Relaxed structures: PtNiSi2

Shear strain was applied to PtNiSi2 between [100] and [010]. The strain is the decrease of the right angle between them, in hundredths of a radian. Indices refer to the conventional cell of the ordered crystal (Pm). Only the atoms relaxed in the strained cells.

PtNiSi2 (Pm), relaxed in r2SCAN (VASP):
{"group": "Pm", "cell": {"a": 7.896, "b": 3.476, "c": 7.924, "beta": 95.15}, "sites": [["Ni", "1a", 0.4076, 0, 0.0939], ["Ni", "1b", 0.1007, 0.5, 0.4031], ["Ni", "1b", 0.4008, 0.5, 0.5976], ["Ni", "1b", 0.5908, 0.5, 0.8975], ["Pt", "1a", 0.1049, 0, 0.907], ["Pt", "1a", 0.5885, 0, 0.4028], ["Pt", "1a", 0.9089, 0, 0.5951], ["Pt", "1b", 0.8988, 0.5, 0.0984], ["Si", "1a", 0.2888, 0, 0.3834], ["Si", "1a", 0.3951, 0, 0.7988], ["Si", "1a", 0.7872, 0, 0.879], ["Si", "1a", 0.885, 0, 0.2998], ["Si", "1b", 0.1375, 0.5, 0.6941], ["Si", "1b", 0.2118, 0.5, 0.1317], ["Si", "1b", 0.6022, 0.5, 0.188], ["Si", "1b", 0.6915, 0.5, 0.63]]}

PtNiSi2 (Pm), +1.5% shear strain between [100] and [010], relaxed in r2SCAN (VASP):
16
Lattice="7.8963 0.0589 -0.0139 0.0262 3.4764 0 -0.6973 -0.0051 7.8929" pbc="T T T"
Ni 3.153 0.024 0.735
Pt 7.042 1.793 0.764
Si 1.593 1.756 1.037
Si 4.637 1.765 1.475
Si 6.779 0.055 2.354
Si 2.039 3.479 3.022
Ni 0.528 1.742 3.18
Pt 4.392 3.504 3.171
Pt 6.762 0.053 4.684
Ni 2.761 1.762 4.712
Si 5.034 1.787 4.963
Si 0.614 1.735 5.476
Si 2.563 0.026 6.299
Si 5.63 3.514 6.926
Ni 4.053 1.774 7.076
Pt 0.222 3.472 7.157

PtNiSi2 (Pm), +1.5% shear strain between [100] and [010], relaxed in PBEsol (VASP):
16
Lattice="7.8539 0.0589 0.0012 0.0261 3.4747 0 -0.6785 -0.0051 7.8536" pbc="T T T"
Ni 3.156 0.025 0.733
Pt 7.01 1.792 0.756
Si 1.603 1.756 1.025
Si 4.617 1.765 1.489
Si 6.757 0.056 2.349
Si 2.022 3.477 3.03
Ni 0.51 1.74 3.16
Pt 4.376 3.504 3.179
Pt 6.745 0.054 4.68
Ni 2.754 1.76 4.672
Si 5.022 1.786 4.944
Si 0.613 1.734 5.456
Si 2.569 0.026 6.259
Si 5.599 3.512 6.917
Ni 4.026 1.772 7.053
Pt 0.234 3.47 7.136

PtNiSi2 (Pm), +3% shear strain between [100] and [010], relaxed in r2SCAN (VASP):
16
Lattice="7.8963 0.1178 -0.0139 0.0524 3.4764 -0.0001 -0.6973 -0.0102 7.8929" pbc="T T T"
Ni 3.152 0.047 0.735
Pt 7.055 1.848 0.765
Si 1.606 1.774 1.038
Si 4.649 1.791 1.475
Si 6.779 0.111 2.354
Si 2.065 3.481 3.02
Ni 0.541 1.746 3.18
Pt 4.418 3.532 3.17
Pt 6.761 0.107 4.684
Ni 2.775 1.785 4.712
Si 5.047 1.835 4.964
Si 0.627 1.732 5.475
Si 2.564 0.053 6.3
Si 5.656 3.552 6.926
Ni 4.067 1.811 7.076
Pt 0.248 3.467 7.156

PtNiSi2 (Pm), +3% shear strain between [100] and [010], relaxed in PBEsol (VASP):
16
Lattice="7.8539 0.1178 0.0012 0.0521 3.4747 0 -0.6785 -0.0102 7.8536" pbc="T T T"
Ni 3.155 0.049 0.733
Pt 7.023 1.848 0.757
Si 1.616 1.774 1.026
Si 4.629 1.792 1.488
Si 6.757 0.111 2.349
Si 2.048 3.479 3.028
Ni 0.523 1.743 3.16
Pt 4.402 3.533 3.178
Pt 6.745 0.107 4.68
Ni 2.768 1.784 4.673
Si 5.035 1.834 4.946
Si 0.626 1.731 5.455
Si 2.57 0.052 6.259
Si 5.625 3.549 6.916
Ni 4.04 1.806 7.053
Pt 0.259 3.466 7.136

PtNiSi2 (Pm), +4.5% shear strain between [100] and [010], relaxed in r2SCAN (VASP):
16
Lattice="7.8963 0.1768 -0.0139 0.0786 3.4764 -0.0001 -0.6973 -0.0153 7.8929" pbc="T T T"
Ni 3.229 3.546 0.736
Pt 7.068 1.903 0.766
Si 1.619 1.792 1.039
Si 4.66 1.817 1.474
Si 6.779 0.167 2.354
Si 2.091 3.483 3.016
Ni 0.554 1.749 3.181
Pt 4.444 3.559 3.169
Pt 6.761 0.16 4.684
Ni 2.789 1.81 4.713
Si 5.06 1.885 4.966
Si 0.64 1.728 5.475
Si 2.566 0.08 6.302
Si 5.683 3.59 6.925
Ni 4.083 1.848 7.077
Pt 0.274 3.462 7.154

PtNiSi2 (Pm), +4.5% shear strain between [100] and [010], relaxed in PBEsol (VASP):
16
Lattice="7.8539 0.1767 0.0012 0.0782 3.4747 0 -0.6785 -0.0153 7.8536" pbc="T T T"
Ni 3.154 0.073 0.733
Pt 7.036 1.903 0.758
Si 1.628 1.792 1.028
Si 4.641 1.818 1.488
Si 6.757 0.167 2.349
Si 2.073 3.481 3.025
Ni 0.536 1.746 3.161
Pt 4.427 3.561 3.177
Pt 6.744 0.161 4.68
Ni 2.782 1.807 4.674
Si 5.047 1.883 4.947
Si 0.638 1.727 5.455
Si 2.571 0.079 6.261
Si 5.652 3.586 6.915
Ni 4.055 1.842 7.054
Pt 0.285 3.462 7.134
